Crystal record: Be3HgZn3Te7 (R3m)

This crystal was modelled from Cd3HgZn3S7 (R3m; itself made from CdS by substitution) by replacing Cd by Be, then replacing S by Te.

How was it computed?
HSE06: hybrid DFT (VASP), gave the structure
r2SCAN: meta-GGA DFT (VASP), relaxed for itself
SevenNet-0: machine-learned potential, relaxed for itself

Computing times, on virtual CPUs of a shared Intel Xeon server
Method | k-points | One run
HSE06 (VASP) | 3×3×3 | 5.7 min on 16 CPUs
r2SCAN (VASP) | 7×7×7 | 3 min on 16 CPUs
TASK (VASP) | 7×7×7 | 5.9 min on 6 CPUs
r2SCAN+rVV10 (VASP) | 7×7×7 | 45 min on 8 CPUs
SevenNet-0 | n/a | under 1 s on 1 CPU
One run is the wall time to compute the 14-atom cell from scratch, at fixed geometry with those k-points, plus any analysis of its bands, orbitals and charges, which differs between methods. Semilocal runs correct the energies, forces and stresses of HSE06 (VASP) for a coarse k-mesh, and a single run's time leaves them out.

Spin-orbit coupling is left out of the properties listed below, though the crystal holds Hg and Te. The HSE06 k-mesh is coarse, which can put its gap about 0.1 eV off.

What does the calculation predict?
Property | HSE06 | r2SCAN | SevenNet-0
Band gap (eV) | 1.80 | 1.31 | n/a
Formation energy (eV/atom) | −0.458 | −0.421 | −0.364
Volume per atom (Å³) | 26.90 | 26.92 | 27.33
Bulk modulus (GPa) | n/a | n/a | 46
Harmonic-mean hole mass (m_e) | n/a | 0.38 | n/a

In HSE06 the gap is nearly direct; the valence edge is mainly Te p.

What is known of its stability?
At 0 K, SevenNet-0 finds no imaginary vibration in a supercell of 56 atoms.

Where are the atoms?
data_Be3HgZn3Te7
_symmetry_space_group_name_H-M 'R3m'
_symmetry_Int_Tables_number 160
_cell_length_a 4.225
_cell_length_b 4.225
_cell_length_c 73.105
_cell_angle_alpha 90
_cell_angle_beta 90
_cell_angle_gamma 120
loop_
_atom_site_label
_atom_site_fract_x
_atom_site_fract_y
_atom_site_fract_z
Te1 0 0 0.9636
Te2 0 0 0.2539
Te3 0 0 0.5316
Te4 0 0 0.8218
Te5 0 0 0.1057
Te6 0 0 0.3957
Te7 0 0 0.6798
Zn1 0 0 0.9998
Zn2 0 0 0.1418
Zn3 0 0 0.7158
Be1 0 0 0.287
Be2 0 0 0.8551
Be3 0 0 0.4289
Hg1 0 0 0.5695